Crystal record: LaCaPtAl (R3m)

This crystal was modelled from BaCaPtAl (R3m) by replacing Ba by La.

Method
Structure relaxed by r2SCAN in our DFT code. Relaxed separately: PBEsol (our DFT code).

Computing times, on virtual CPUs of a shared AMD EPYC server
Method | k-points | One run
r2SCAN (our DFT code) | 10×10×10 | 61 s on 1 CPU
PBEsol (our DFT code) | 10×10×10 | 45 s on 1 CPU
HSE06 (our DFT code) | 8×8×8 | 93 s on 6 CPUs
One run is the wall time to compute the 4-atom cell from scratch, at fixed geometry with those k-points, plus any analysis of its bands, orbitals and charges, which differs between methods.

The plasma energy is the unscreened one, from the bands' slopes on the Fermi surface, which was sampled on a fine grid of its own, and not on the k-mesh. It is not the plasmon's energy, which is shifted by transitions between bands. Among metals that have been measured, Drude fits to optical data mostly come within 10% of such values for simple and noble metals. They are up to about 40% lower for transition metals and their compounds, and lower still for strongly correlated ones. The mean over directions is a root mean square, and can be far from the value in any one direction: here the values in the basal plane and along c differ by a factor of up to 2.7. Spin-orbit coupling can matter with Pt: in tests on metals with 5d elements, it lowered the plasma energy by 5% typically and 17% at most. The product ρλ of resistivity and mean free path follows from the Fermi surface alone, which was sampled on a fine grid of its own, and not on the k-mesh. It assumes one mean free path λ for all electrons, and gives neither ρ nor λ by itself. The smaller it is, the less resistivity a thin film's or wire's surfaces add. As a guide to real films it is rough: among metals that have been measured, fits to resistivity against thickness match it for some, and are larger for most, at times tenfold. The mean over directions is a harmonic one, and can be far from the value in any one direction: here the values in the basal plane and along c differ by a factor of up to 4.1. Spin-orbit coupling can matter with Pt: in tests on W and Pt, it raised ρλ by 10 to 25%.

Structure
data_LaCaPtAl
_symmetry_space_group_name_H-M 'R3m'
_symmetry_Int_Tables_number 160
_cell_length_a 4.35
_cell_length_b 4.35
_cell_length_c 22.842
_cell_angle_alpha 90
_cell_angle_beta 90
_cell_angle_gamma 120
loop_
_atom_site_label
_atom_site_fract_x
_atom_site_fract_y
_atom_site_fract_z
Al1 0 0 0.7614
Ca1 0 0 0.1774
La1 0 0 0.008
Pt1 0 0 0.4208

Properties
Method | Formation energy (eV/atom) | Volume per atom (Å³) | Drude plasma energy (mean over directions), in eV | Resistivity times mean free path, ρλ (mean over directions), in 10⁻¹⁶ Ω m²
r2SCAN | −0.729 | 31.19 | 2.40 | 29.6
PBEsol | −0.618 | 29.35 | 2.52 | 18.7

It has no band gap in r2SCAN. It has none in HSE06 either.

Stability
At 0 K, PBEsol finds an imaginary vibration in a supercell of 256 atoms, which may only come from too few k-points, though PBEsol in the program VASP finds no imaginary vibration at the zone centre.